HfFeRhIn (F-43m)

HfFeRhIn was derived from HfFeRhAl (F-43m) by replacing Al by In.

VASP relaxed the cell in r2SCAN, with PBE PAW potentials (Fe, Rh_pv, In_d, Hf_pv), a 450 eV cutoff, Gaussian smearing of 0.1 eV. That geometry also served for RPA@r2SCAN (VASP). A copy was also relaxed with PBEsol (VASP).

Computing times, on virtual CPUs of a shared Intel Xeon server
Method | k-points | One run
r2SCAN (VASP) | 10×10×10 | not given
PBEsol (VASP) | 10×10×10 | not given
SCAN (GPAW) | 10×10×10 | 2 min on 4 CPUs
r2SCAN-L (VASP) | 10×10×10 | not given
HSE06 (VASP) | 6×6×6 | not given
RPA@r2SCAN (VASP) | n/a | not given
PBEsol+DMFT (w2dynamics) | 16×16×16 | not given
One run is the wall time to compute the 4-atom cell from scratch, at fixed geometry with those k-points, plus any analysis of its bands, orbitals and charges, which differs between methods. The RPA's time for a cell covers about twenty starts of its program, on the primitive cell and several k-meshes, which count as one run. DMFT's k-points and times are for primitive cells, which can have fewer atoms, and one run covers its bands and all the iterations of its loop.

The properties listed below are for a state with no moment on Fe. The RPA's numerical error is about 5 meV per atom in a crystal with a clear gap and 15 in one without, or at times three times that, so it doesn't resolve smaller differences. Its formation energies count from magnetic elements whose own energies can be 0.1 to 0.2 eV per atom off. The density of states is a broadened average over interpolated bands, and can be 20% or more from the value at the Fermi level itself.

Property | Method and value
Formation energy (eV/atom) | r2SCAN gives −0.399, PBEsol gives −0.467, RPA@r2SCAN gives −0.467
Volume per atom (Å³) | r2SCAN gives 15.73, PBEsol gives 15.42
Bulk modulus (GPa) | r2SCAN gives 188, PBEsol gives 191
Density of states at E_F (states/eV per atom) | r2SCAN gives 0.20, PBEsol gives 0.23

It has no band gap in r2SCAN, and the states at the Fermi level are mainly Fe d and Rh d. Dynamical mean-field theory (PBEsol+DMFT in w2dynamics; U = 6.6 eV and J = 0.82 eV on Fe d; U = 4.5 eV and J = 0.67 eV on Rh d) describes the paramagnet at 600 K. Such results depend on U and J. The paramagnet is a Fermi liquid. It has a mass enhancement of 1.6 and no large unscreened d moment.

At 0 K, PBEsol finds no imaginary vibration at the zone centre.

data_HfFeRhIn
_symmetry_space_group_name_H-M 'F-43m'
_symmetry_Int_Tables_number 216
_cell_length_a 6.314
_cell_length_b 6.314
_cell_length_c 6.314
_cell_angle_alpha 90
_cell_angle_beta 90
_cell_angle_gamma 90
loop_
_atom_site_label
_atom_site_fract_x
_atom_site_fract_y
_atom_site_fract_z
In1 0 0 0.5
Fe1 0.25 0.25 0.25
Rh1 0.25 0.25 0.75
Hf1 0 0 0